Relaxed structures: Ba8Pd3P

In Ba8Pd3P, one P atom in 4 was replaced by S, As or Se. All runs used one cell of 48 atoms, in which the atoms and the lattice relaxed.

Ba8Pd3P (R-3m), relaxed in r2SCAN:
{"group": "R-3m", "cell": {"a": 9.312, "c": 22.974}, "sites": [["Ba", "6c", 0, 0, 0.2431], ["Ba", "18h", 0.0023, 0.5012, 0.2402], ["P", "3b", 0, 0, 0.5], ["Pd", "9d", 0, 0.5, 0.5]]}

Ba8Pd3P (R-3m), relaxed in PBEsol:
{"group": "R-3m", "cell": {"a": 9.155, "c": 21.982}, "sites": [["Ba", "6c", 0, 0, 0.2445], ["Ba", "18h", 0.0013, 0.5006, 0.2413], ["P", "3b", 0, 0, 0.5], ["Pd", "9d", 0, 0.5, 0.5]]}

Ba8Pd3P (R-3m), relaxed in HSE06:
{"group": "R-3m", "cell": {"a": 9.354, "c": 22.983}, "sites": [["Ba", "6c", 0, 0, 0.2432], ["Ba", "18h", 0.0043, 0.5021, 0.2404], ["P", "3b", 0, 0, 0.5], ["Pd", "9d", 0, 0.5, 0.5]]}

S substituting for P in Ba8Pd3P (R-3m), 1 in 4, relaxed in r2SCAN:
{"group": "R-3m", "cell": {"a": 18.598, "c": 22.921}, "sites": [["Ba", "6c", 0, 0, 0.2426], ["Ba", "18h", 0.0013, 0.5007, 0.2434], ["Ba", "18h", 0.083, 0.166, 0.4252], ["Ba", "18h", 0.0841, 0.1683, 0.9073], ["Ba", "36i", 0.0006, 0.2504, 0.7598], ["P", "9d", 0, 0.5, 0.5], ["Pd", "18g", 0, 0.2474, 0.5], ["Pd", "18h", 0.0835, 0.167, 0.1661], ["S", "3b", 0, 0, 0.5]]}

S substituting for P in Ba8Pd3P (R-3m), 1 in 4, relaxed in PBEsol:
{"group": "R-3m", "cell": {"a": 18.265, "c": 22.021}, "sites": [["Ba", "6c", 0, 0, 0.2434], ["Ba", "18h", 0.0016, 0.5008, 0.2446], ["Ba", "18h", 0.0829, 0.1659, 0.4241], ["Ba", "18h", 0.084, 0.1679, 0.9085], ["Ba", "36i", 0.0001, 0.2501, 0.2411], ["P", "9d", 0, 0.5, 0.5], ["Pd", "18g", 0, 0.2475, 0.5], ["Pd", "18h", 0.0835, 0.167, 0.1658], ["S", "3b", 0, 0, 0.5]]}

S substituting for P in Ba8Pd3P (R-3m), 1 in 4, relaxed in HSE06:
{"group": "R-3m", "cell": {"a": 18.684, "c": 22.918}, "sites": [["Ba", "6c", 0, 0, 0.2429], ["Ba", "18h", 0.0013, 0.5006, 0.2435], ["Ba", "18h", 0.0827, 0.1654, 0.425], ["Ba", "18h", 0.0846, 0.1693, 0.9074], ["Ba", "36i", 0.0016, 0.2509, 0.7596], ["P", "9d", 0, 0.5, 0.5], ["Pd", "18g", 0, 0.2474, 0.5], ["Pd", "18h", 0.0835, 0.1669, 0.1662], ["S", "3b", 0, 0, 0.5]]}

As substituting for P in Ba8Pd3P (R-3m), 1 in 4, relaxed in r2SCAN:
{"group": "R-3m", "cell": {"a": 18.66, "c": 22.965}, "sites": [["As", "3b", 0, 0, 0.5], ["Ba", "6c", 0, 0, 0.2435], ["Ba", "18h", 0.0003, 0.5001, 0.757], ["Ba", "18h", 0.0838, 0.1676, 0.9066], ["Ba", "18h", 0.0844, 0.1687, 0.4257], ["Ba", "36i", 0.0016, 0.2506, 0.7598], ["P", "9d", 0, 0.5, 0.5], ["Pd", "18g", 0, 0.2508, 0.5], ["Pd", "18h", 0.0833, 0.1665, 0.167]]}

As substituting for P in Ba8Pd3P (R-3m), 1 in 4, relaxed in PBEsol:
{"group": "R-3m", "cell": {"a": 18.346, "c": 21.975}, "sites": [["As", "3b", 0, 0, 0.5], ["Ba", "6c", 0, 0, 0.2451], ["Ba", "18h", 0.0004, 0.5002, 0.7556], ["Ba", "18h", 0.0835, 0.167, 0.9076], ["Ba", "18h", 0.0848, 0.1696, 0.4246], ["Ba", "36i", 0.0011, 0.2504, 0.7587], ["P", "9d", 0, 0.5, 0.5], ["Pd", "18g", 0, 0.2509, 0.5], ["Pd", "18h", 0.0833, 0.1665, 0.1671]]}

As substituting for P in Ba8Pd3P (R-3m), 1 in 4, relaxed in HSE06:
{"group": "R-3m", "cell": {"a": 18.743, "c": 22.979}, "sites": [["As", "3b", 0, 0, 0.5], ["Ba", "6c", 0, 0, 0.2435], ["Ba", "18h", 0.0003, 0.5001, 0.7569], ["Ba", "18h", 0.084, 0.1679, 0.4254], ["Ba", "18h", 0.0843, 0.1686, 0.9068], ["Ba", "36i", 0.0025, 0.2511, 0.7597], ["P", "9d", 0, 0.5, 0.5], ["Pd", "18g", 0, 0.2508, 0.5], ["Pd", "18h", 0.0833, 0.1666, 0.1669]]}

Se substituting for P in Ba8Pd3P (R-3m), 1 in 4, relaxed in r2SCAN:
{"group": "R-3m", "cell": {"a": 18.646, "c": 22.933}, "sites": [["Ba", "6c", 0, 0, 0.2428], ["Ba", "18h", 0.0009, 0.5004, 0.2432], ["Ba", "18h", 0.084, 0.168, 0.907], ["Ba", "18h", 0.0853, 0.1707, 0.4241], ["Ba", "36i", 0.0011, 0.2504, 0.7599], ["P", "9d", 0, 0.5, 0.5], ["Pd", "18g", 0, 0.2486, 0.5], ["Pd", "18h", 0.0834, 0.1669, 0.1663], ["Se", "3b", 0, 0, 0.5]]}

Se substituting for P in Ba8Pd3P (R-3m), 1 in 4, relaxed in PBEsol:
{"group": "R-3m", "cell": {"a": 18.316, "c": 22.028}, "sites": [["Ba", "6c", 0, 0, 0.2437], ["Ba", "18h", 0.001, 0.5005, 0.2444], ["Ba", "18h", 0.0838, 0.1676, 0.9081], ["Ba", "18h", 0.0854, 0.1709, 0.423], ["Ba", "36i", 0.0006, 0.2501, 0.7589], ["P", "9d", 0, 0.5, 0.5], ["Pd", "18g", 0, 0.2488, 0.5], ["Pd", "18h", 0.0834, 0.1668, 0.1662], ["Se", "3b", 0, 0, 0.5]]}

Se substituting for P in Ba8Pd3P (R-3m), 1 in 4, relaxed in HSE06:
{"group": "R-3m", "cell": {"a": 18.731, "c": 22.936}, "sites": [["Ba", "6c", 0, 0, 0.2431], ["Ba", "18h", 0.0008, 0.5004, 0.2434], ["Ba", "18h", 0.0845, 0.169, 0.9071], ["Ba", "18h", 0.0851, 0.1702, 0.4238], ["Ba", "36i", 0.0021, 0.251, 0.7598], ["P", "9d", 0, 0.5, 0.5], ["Pd", "18g", 0, 0.2486, 0.5], ["Pd", "18h", 0.0834, 0.1668, 0.1664], ["Se", "3b", 0, 0, 0.5]]}
